Relaxed structures: ScRuIn

Films of ScRuIn with (10-10) faces were cut to different thicknesses. Each has the bulk's composition, and bare surfaces. Indices refer to the conventional cell of the ordered crystal (P-62m). The in-plane lattice was held at the bulk's, and all atoms relaxed.

ScRuIn (P-62m), relaxed in PBEsol:
{"group": "P-62m", "cell": {"a": 7.564, "c": 3.305}, "sites": [["In", "3g", 0, 0.2824, 0.5], ["Ru", "1a", 0, 0, 0], ["Ru", "2d", "1/3", "2/3", 0.5], ["Sc", "3f", 0, 0.6135, 0]]}

The (10-10) surface of ScRuIn (P-62m), 4.4 Å film, relaxed in r2SCAN:
6
Lattice="7.5957 0 0 0 3.3591 0 0 0 15.8513" pbc="T T F"
In 6.222 1.68 6.095
Sc 1.631 0 7.128
Ru 3.936 1.68 7.517
Ru 0.138 1.68 8.334
Sc 5.429 0 8.723
In 2.424 1.68 9.756

The (10-10) surface of ScRuIn (P-62m), 4.4 Å film, relaxed in PBEsol:
6
Lattice="7.564 0 0 0 3.305 0 0 0 15.8513" pbc="T T F"
In 6.185 1.652 6.096
Sc 1.638 0 7.122
Ru 3.916 1.652 7.524
Ru 0.134 1.652 8.327
Sc 5.42 0 8.729
In 2.403 1.652 9.755

The (10-10) surface of ScRuIn (P-62m), 10.9 Å film, relaxed in r2SCAN:
15
Lattice="7.5957 0 0 0 3.3591 0 0 0 22.4019" pbc="T T F"
In 6.448 1.68 6.357
Ru 3.843 1.68 7.066
Sc 1.587 0 7.28
Sc 5.152 0 8.693
Ru 0.037 1.68 8.854
In 2.679 1.68 9.486
Sc 0.76 0 11.201
Ru 3.907 0 11.201
In 6.005 1.68 11.201
In 2.679 1.68 12.916
Ru 0.037 1.68 13.548
Sc 5.152 0 13.709
Sc 1.587 0 15.121
Ru 3.843 1.68 15.336
In 6.448 1.68 16.045

The (10-10) surface of ScRuIn (P-62m), 10.9 Å film, relaxed in PBEsol:
15
Lattice="7.564 0 0 0 3.305 0 0 0 22.4019" pbc="T T F"
In 6.418 1.652 6.37
Ru 3.824 1.652 7.077
Sc 1.573 0 7.285
Sc 5.135 0 8.702
Ru 0.036 1.652 8.868
In 2.667 1.652 9.48
Sc 0.772 0 11.201
Ru 3.887 0 11.201
In 5.99 1.652 11.201
In 2.667 1.652 12.922
Ru 0.036 1.652 13.534
Sc 5.135 0 13.7
Sc 1.573 0 15.117
Ru 3.824 1.652 15.324
In 6.418 1.652 16.032

The (10-10) surface of ScRuIn (P-62m), 17.5 Å film, relaxed in r2SCAN:
24
Lattice="7.5957 0 0 0 3.3591 0 0 0 28.9524" pbc="T T F"
In 6.468 1.68 6.308
Ru 3.857 1.68 7.052
Sc 1.59 0 7.269
Sc 5.174 0 8.62
Ru 0.061 1.68 8.817
In 2.728 1.68 9.486
In 5.961 1.68 11.09
Sc 0.787 0 11.206
Ru 3.845 0 11.3
In 2.658 1.68 13.065
Ru 7.562 1.68 13.365
Sc 5.278 0 13.636
Sc 1.48 0 15.316
Ru 3.764 1.68 15.587
In 6.456 1.68 15.887
Ru 0.047 0 17.652
Sc 4.585 0 17.746
In 2.163 1.68 17.863
In 6.526 1.68 19.466
Ru 3.859 1.68 20.135
Sc 1.376 0 20.333
Sc 5.388 0 21.683
Ru 0.059 1.68 21.901
In 2.671 1.68 22.645

The (10-10) surface of ScRuIn (P-62m), 17.5 Å film, relaxed in PBEsol:
24
Lattice="7.564 0 0 0 3.305 0 0 0 28.9524" pbc="T T F"
In 6.428 1.652 6.334
Ru 3.83 1.652 7.077
Sc 1.566 0 7.288
Sc 5.146 0 8.643
Ru 0.052 1.652 8.84
In 2.703 1.652 9.495
In 5.952 1.652 11.101
Sc 0.806 0 11.234
Ru 3.829 0 11.304
In 2.663 1.652 13.086
Ru 7.541 1.652 13.362
Sc 5.261 0 13.641
Sc 1.479 0 15.312
Ru 3.759 1.652 15.591
In 6.445 1.652 15.866
Ru 0.047 0 17.649
Sc 4.588 0 17.719
In 2.17 1.652 17.852
In 6.485 1.652 19.458
Ru 3.834 1.652 20.112
Sc 1.364 0 20.309
Sc 5.348 0 21.664
Ru 0.048 1.652 21.876
In 2.646 1.652 22.619
